HfTi2CN2 (P-3m1)

This crystal was built from HfNb2CN2 (P-3m1; itself made from NbN by substitution) by replacing Nb by Ti.

How was it computed?
PBEsol: plane-wave DFT (VASP), gave the structure
PET-OMat-S: machine-learned potential, relaxed for itself

Computing times, on virtual CPUs of a shared server
Method | k-points | One run
PBEsol (VASP) | 15×15×5 | 96 s on 1 CPU
r2SCAN (VASP) | 15×15×5 | 4.5 min on 1 CPU
PET-OMat-S | n/a | under 1 s on 1 CPU
One run is the wall time to compute the 6-atom cell from scratch, at fixed geometry with those k-points, plus any analysis of its bands, orbitals and charges, which differs between methods.

The formation energy's elemental references include diamond-cubic C. The plasma energy is the unscreened one, from the bands' slopes on the Fermi surface, which was sampled on a fine grid of its own, and not on the k-mesh. It is not the plasmon's energy, which is shifted by transitions between bands. Among metals that have been measured, Drude fits to optical data mostly come within 10% of such values for simple and noble metals. They are up to about 40% lower for transition metals and their compounds, and lower still for strongly correlated ones. The mean over directions is a root mean square. Spin-orbit coupling can matter with Hf: in tests on metals with 5d elements, it lowered the plasma energy by 5% typically and 17% at most. The product ρλ of resistivity and mean free path follows from the Fermi surface alone, which was sampled on a fine grid of its own, and not on the k-mesh. It assumes one mean free path λ for all electrons, and gives neither ρ nor λ by itself. The smaller it is, the less resistivity a thin film's or wire's surfaces add. As a guide to real films it is rough: among metals that have been measured, fits to resistivity against thickness match it for some, and are larger for most, at times tenfold. The mean over directions is a harmonic one, and can be far from the value in any one direction: here the values in the basal plane and along c differ by a factor of up to 1.6. Spin-orbit coupling can matter with Hf: in tests on W and Pt, it raised ρλ by 10 to 25%.

Where are the atoms?
The crystal is trigonal, P-3m1 (No. 164), with a = 3.088 Å, c = 7.465 Å. Its sites are C 1b (0, 0, 1/2); N 2d (1/3, 2/3, 0.170); Ti 2d (2/3, 1/3, 0.343); Hf 1a (0, 0, 0).

What does the calculation predict?
Property | Method and value
Formation energy (eV/atom) | PBEsol gives −1.636, PET-OMat-S gives −1.523
Volume per atom (Å³) | PBEsol gives 10.27, PET-OMat-S gives 10.60
Drude plasma energy (mean over directions), in eV | PBEsol gives 6.03
Resistivity times mean free path, ρλ (mean over directions), in 10⁻¹⁶ Ω m² | PBEsol gives 9.35

It has no band gap in PBEsol, and the states at the Fermi level are mainly Ti d.

What is known of its stability?
At 0 K, PET-OMat-S finds no imaginary vibration in a supercell of 24 atoms.